Relaxed structures: CaC2

In CaC2, one C atom in 16 was replaced by B, N or P. All runs used one cell of 24 atoms, in which the atoms and the lattice relaxed.

CaC2 (C2/c), relaxed in PW91 (SIESTA):
{"group": "C2/c", "cell": {"a": 6.645, "b": 4.167, "c": 7.35, "beta": 105.69}, "sites": [["C", "8f", 0.2128, 0.3614, 0.4398], ["Ca", "4e", 0, 0.1791, 0.75]]}

N substituting for C in CaC2 (C2/c), 1 in 16, relaxed in r2SCAN (VASP):
24
Lattice="6.6289 -4.1882 0.1334 -6.5988 -4.14 -0.1203 -4.5458 0.0276 -6.9876" pbc="T T T"
C -9.376 -3.543 -6.66
C -6.011 -5.652 -6.644
C -6.018 -1.457 -6.617
C -2.757 -3.565 -6.548
Ca -5.065 -3.415 -5.278
Ca -1.678 -1.331 -5.276
Ca -1.736 -5.474 -5.204
Ca 1.537 -3.377 -5.181
C -7.386 -3.563 -3.969
C -4.044 -5.672 -3.881
C -0.735 -3.571 -3.861
C -4.086 -1.453 -3.868
C -3.76 -4.688 -3.151
C -0.411 -6.809 -3.079
C -0.48 -2.645 -3.052
N 2.796 -4.759 -2.98
Ca -2.755 -6.986 -1.794
Ca -6.067 -4.888 -1.83
Ca -2.748 -2.842 -1.721
Ca 0.48 -4.904 -1.649
C 1.562 -6.833 -0.355
C -1.805 -4.738 -0.414
C 1.55 -2.668 -0.377
C 4.805 -4.775 -0.305

N substituting for C in CaC2 (C2/c), 1 in 16, relaxed in PBEsol (VASP):
24
Lattice="6.536 -4.1261 0.151 -6.5113 -4.0863 -0.1344 -4.5015 0.0275 -6.9405" pbc="T T T"
C -5.942 -5.584 -6.598
C -9.258 -3.503 -6.621
C -5.943 -1.444 -6.572
C -2.724 -3.523 -6.498
Ca -1.729 -5.411 -5.161
Ca -5.01 -3.383 -5.246
Ca -1.672 -1.325 -5.231
Ca 1.499 -3.342 -5.128
C -7.306 -3.522 -3.956
C -4.013 -5.6 -3.859
C -0.754 -3.526 -3.83
C -4.059 -1.451 -3.847
C -0.401 -6.703 -3.05
C -3.706 -4.613 -3.13
C -0.466 -2.597 -3.023
N 2.758 -4.689 -2.948
Ca -2.729 -6.881 -1.788
Ca -5.989 -4.805 -1.828
Ca -2.715 -2.787 -1.714
Ca 0.465 -4.819 -1.631
C -1.796 -4.667 -0.417
C 1.515 -2.619 -0.37
C 1.526 -6.727 -0.348
C 4.729 -4.697 -0.291

N substituting for C in CaC2 (C2/c), 1 in 16, relaxed in PW91 (SIESTA):
24
Lattice="6.6554 -4.1924 0.1573 -6.6294 -4.1508 -0.138 -4.5865 0.0304 -7.0341" pbc="T T T"
C -6.051 -5.671 -6.681
C -9.429 -3.559 -6.71
C -6.055 -1.467 -6.66
C -2.778 -3.58 -6.58
Ca -5.103 -3.411 -5.315
Ca -1.702 -1.324 -5.306
Ca -1.765 -5.477 -5.229
Ca 1.524 -3.378 -5.194
C -7.443 -3.58 -4.015
C -4.088 -5.693 -3.913
C -0.771 -3.583 -3.885
C -4.133 -1.466 -3.898
C -3.775 -4.685 -3.168
C -0.413 -6.809 -3.083
C -0.472 -2.637 -3.06
N 2.815 -4.756 -2.979
Ca -6.097 -4.901 -1.854
Ca -2.778 -7.01 -1.81
Ca -2.764 -2.849 -1.739
Ca 0.472 -4.918 -1.648
C 1.553 -6.833 -0.354
C -1.826 -4.737 -0.424
C 1.542 -2.659 -0.376
C 4.811 -4.772 -0.297

P substituting for C in CaC2 (C2/c), 1 in 16, relaxed in r2SCAN (VASP):
24
Lattice="6.6124 -4.1926 0.0978 -6.6664 -4.2776 -0.1296 -4.5484 -0.0568 -7.0819" pbc="T T T"
C -9.428 -3.76 -6.81
C -6.159 -1.61 -6.776
C -6.12 -5.774 -6.667
C -2.834 -3.707 -6.671
Ca -1.816 -5.626 -5.308
Ca -5.141 -3.53 -5.347
Ca 1.5 -3.471 -5.315
Ca -1.747 -1.43 -5.331
C -4.141 -5.822 -4.002
C -7.485 -3.727 -4.005
C -4.163 -1.666 -4.038
C -0.78 -3.682 -3.945
C -3.814 -4.932 -3.174
C -0.555 -6.972 -3.138
P 3.074 -4.654 -3.074
C -0.508 -2.776 -3.12
Ca -6.167 -5.098 -1.898
Ca 0.443 -5.029 -1.752
Ca -2.814 -2.999 -1.799
Ca -2.716 -6.883 -1.649
C 1.483 -6.952 -0.419
C -1.756 -4.791 -0.407
C 1.582 -2.712 -0.413
C 4.836 -4.721 -0.307

P substituting for C in CaC2 (C2/c), 1 in 16, relaxed in PBEsol (VASP):
24
Lattice="6.5068 -4.1149 0.1342 -6.5454 -4.1752 -0.1741 -4.5142 -0.0543 -7.0627" pbc="T T T"
C -9.285 -3.692 -6.836
C -6.081 -1.574 -6.753
C -6.014 -5.625 -6.645
C -2.803 -3.641 -6.632
Ca -1.821 -5.538 -5.29
Ca -5.075 -3.439 -5.308
Ca 1.442 -3.434 -5.286
Ca -1.761 -1.453 -5.325
C -4.1 -5.738 -3.992
C -7.498 -3.676 -3.997
C -4.084 -1.578 -4.017
C -0.799 -3.629 -3.935
C -3.758 -4.825 -3.182
C -0.554 -6.851 -3.127
P 3.111 -4.471 -3.071
C -0.499 -2.715 -3.115
Ca -6.07 -4.975 -1.925
Ca 0.463 -4.917 -1.78
Ca -2.774 -2.909 -1.823
Ca -2.664 -6.683 -1.625
C 1.456 -6.807 -0.427
C -1.71 -4.648 -0.415
C 1.525 -2.677 -0.425
C 4.719 -4.635 -0.3

P substituting for C in CaC2 (C2/c), 1 in 16, relaxed in PW91 (SIESTA):
24
Lattice="6.6356 -4.1932 0.1281 -6.6832 -4.2676 -0.1602 -4.5936 -0.0531 -7.1379" pbc="T T T"
C -9.468 -3.762 -6.885
C -6.19 -1.61 -6.822
C -6.147 -5.766 -6.721
C -2.848 -3.71 -6.704
Ca -5.174 -3.507 -5.39
Ca -1.771 -1.423 -5.37
Ca -1.844 -5.618 -5.342
Ca 1.481 -3.468 -5.339
C -7.558 -3.732 -4.059
C -4.199 -1.655 -4.068
C -4.179 -5.844 -4.04
C -0.813 -3.694 -3.977
C -3.826 -4.922 -3.203
C -0.558 -6.962 -3.146
P 3.102 -4.617 -3.083
C -0.507 -2.764 -3.137
Ca -6.193 -5.098 -1.936
Ca 0.446 -5.031 -1.769
Ca -2.832 -2.997 -1.832
Ca -2.722 -6.863 -1.649
C 1.477 -6.938 -0.426
C -1.768 -4.765 -0.426
C 1.564 -2.705 -0.415
C 4.83 -4.715 -0.302
